Computed properties of Sn3HfF10 (Pmmm)

Sn3HfF10 was modelled from Pb3TiF10 (Pmmm; itself made from BaYF5 by substitution) by replacing Ti by Hf, then replacing Pb by Sn.

Method
We optimised the atoms and lattice with plane-wave PBE in VASP, keeping the symmetry. We then ran GLLB-SC (GPAW) on the result. For comparison we relaxed it with the machine-learned potential SevenNet-0.

Computing times, on virtual CPUs of a shared server
Method | k-points | One run
PBE (VASP) | 7×4×3 | not given
GLLB-SC (GPAW) | 7×4×3 | 2.5 min on 2 CPUs
SevenNet-0 | n/a | under 1 s on 1 CPU
One run is the wall time to compute the 14-atom cell from scratch, at fixed geometry with those k-points, plus any analysis of its bands, orbitals and charges, which differs between methods.

A machine-learned potential finds that this structure, once disturbed, distorts and gains at least 129 meV per atom.

Structure
The crystal is orthorhombic, Pmmm (No. 47), with a = 3.774 Å, b = 6.880 Å, c = 7.559 Å. Its sites are F 4u (0, 0.183, 0.217), 2o (1/2, 0.165, 0), 1e (0, 1/2, 0), 2p (1/2, 0.235, 1/2), 1g (0, 1/2, 1/2); Hf 1a (0, 0, 0); Sn 2t (1/2, 1/2, 0.262), 1c (0, 0, 1/2). Hf has 8 F at 2.07 to 2.20 Å.

Properties
Property | PBE | GLLB-SC | SevenNet-0
Band gap (eV) | 2.22 | 4.18 | n/a
Formation energy (eV/atom) | −2.672 | n/a | −2.663
Volume per atom (Å³) | 14.02 | n/a | 13.88
Harmonic-mean electron mass (m_e) | 0.432 | 0.512 | n/a

In PBE the gap is indirect; the valence edge is mainly F p and Sn s; the conduction edge is mainly Sn p.

Stability
At 0 K, SevenNet-0 finds it unstable, with imaginary vibration at the zone centre (down to 198i cm⁻¹).